Relaxed structures: InCuSb

In InCuSb, a fraction x of the Sb atoms was replaced by Bi. Every composition used one cell of 12 atoms with 4 of these sites, and the atoms and the lattice relaxed.

In4Cu4BiSb3 (P-43m), relaxed in PBEsol (VASP):
{"group": "P-43m", "cell": {"a": 6.419}, "sites": [["Bi", "1b", 0.5, 0.5, 0.5], ["Cu", "4e", 0.2441, 0.2441, 0.7559], ["In", "1a", 0, 0, 0], ["In", "3c", 0, 0.5, 0.5], ["Sb", "3d", 0, 0, 0.5]]}

In2Cu2BiSb (P-4m2), relaxed in r2SCAN (VASP):
{"group": "P-4m2", "cell": {"a": 4.559, "c": 6.625}, "sites": [["Bi", "1d", 0, 0, 0.5], ["Cu", "2g", 0, 0.5, 0.235], ["In", "1a", 0, 0, 0], ["In", "1c", 0.5, 0.5, 0.5], ["Sb", "1b", 0.5, 0.5, 0]]}

In2Cu2BiSb (P-4m2), relaxed in PBEsol (VASP):
{"group": "P-4m2", "cell": {"a": 4.536, "c": 6.537}, "sites": [["Bi", "1d", 0, 0, 0.5], ["Cu", "2g", 0, 0.5, 0.2361], ["In", "1a", 0, 0, 0], ["In", "1c", 0.5, 0.5, 0.5], ["Sb", "1b", 0.5, 0.5, 0]]}

In4Cu4Bi3Sb (P-43m), relaxed in PBEsol (VASP):
{"group": "P-43m", "cell": {"a": 6.488}, "sites": [["Bi", "3c", 0, 0.5, 0.5], ["Cu", "4e", 0.2419, 0.2419, 0.2419], ["In", "1b", 0.5, 0.5, 0.5], ["In", "3d", 0, 0, 0.5], ["Sb", "1a", 0, 0, 0]]}

InCuBi (F-43m), relaxed in r2SCAN (VASP):
{"group": "F-43m", "cell": {"a": 6.575}, "sites": [["Bi", "4d", 0.25, 0.25, 0.75], ["Cu", "4a", 0, 0, 0], ["In", "4c", 0.25, 0.25, 0.25]]}

InCuBi (F-43m), relaxed in PBEsol (VASP):
{"group": "F-43m", "cell": {"a": 6.521}, "sites": [["Bi", "4d", 0.25, 0.25, 0.75], ["Cu", "4a", 0, 0, 0], ["In", "4c", 0.25, 0.25, 0.25]]}
